Tetragonal Y2NiIn8 from first principles

The starting structure is that of Y2CoIn8 (P4/mmm), with Co replaced by Ni.

VASP relaxed the atoms and the lattice in PBE, with PBE PAW potentials (Ni_pv, Y_sv, In_d), a 520 eV cutoff, Gaussian smearing of 0.1 eV and 6×6×2 k-points along the computed cell's own vectors. The spins are collinear and spin–orbit coupling is left out, so no moment has an orbital part. An atom's moment is the part within a sphere round it, so the atoms' moments needn't add up to the cell's.

Computing times, on virtual CPUs of a shared server
Method | k-points | Work | Runs | Total CPU time
PBE (VASP) | 6×6×2 | 1 cell of 11 atoms, relaxed | 7 | 9.4 h
A total includes any relaxation, mostly from another method's geometry, and further runs for band edges, spin states, other properties or references, whose cells and meshes can differ.

The PBE formation energy is against the pure elements, each relaxed by the same method, and has no fitted corrections. In a test on known compounds, such values lay typically 0.05 eV per atom from measured enthalpies, and over 0.18 in one case of ten. It doesn't show whether the crystal is stable against other compounds.

The crystal is tetragonal, P4/mmm (No. 123), with a = 4.631 Å, c = 12.105 Å. These and the sites are of the conventional cell, and the computed one has 11 atoms.

Element | Site | Position | Spin moment in PBE (μB)
Ni | 1a | 0, 0, 0 | 0.00
Y | 2g | 0, 0, 0.3076 | 0.00
In | 4i | 0, 1/2, 0.1213 | 0.00
In | 2e | 0, 1/2, 1/2 | 0.00
In | 2h | 1/2, 1/2, 0.3070 | 0.00

Property | Method and value
Net spin moment of the 11-atom cell | PBE gives 0.00 μB
Formation energy | PBE gives −0.347 eV/atom
Volume | PBE gives 23.60 Å³ per atom

In PBE the state given has no atom with a moment of 0.1 μB or more, and no gap or one of under 0.1 eV. Its spins started with sizes of 1.5 μB on Ni. The crystal was first relaxed from a start with parallel spins, and two other patterns of signs were then tried at that geometry. Both ended with much the same moments as the first. An order that wasn't tried may lie lower. The relaxation kept the symmetry of the atoms and their starting spins. Any distortions of under 0.02 Å were then averaged out.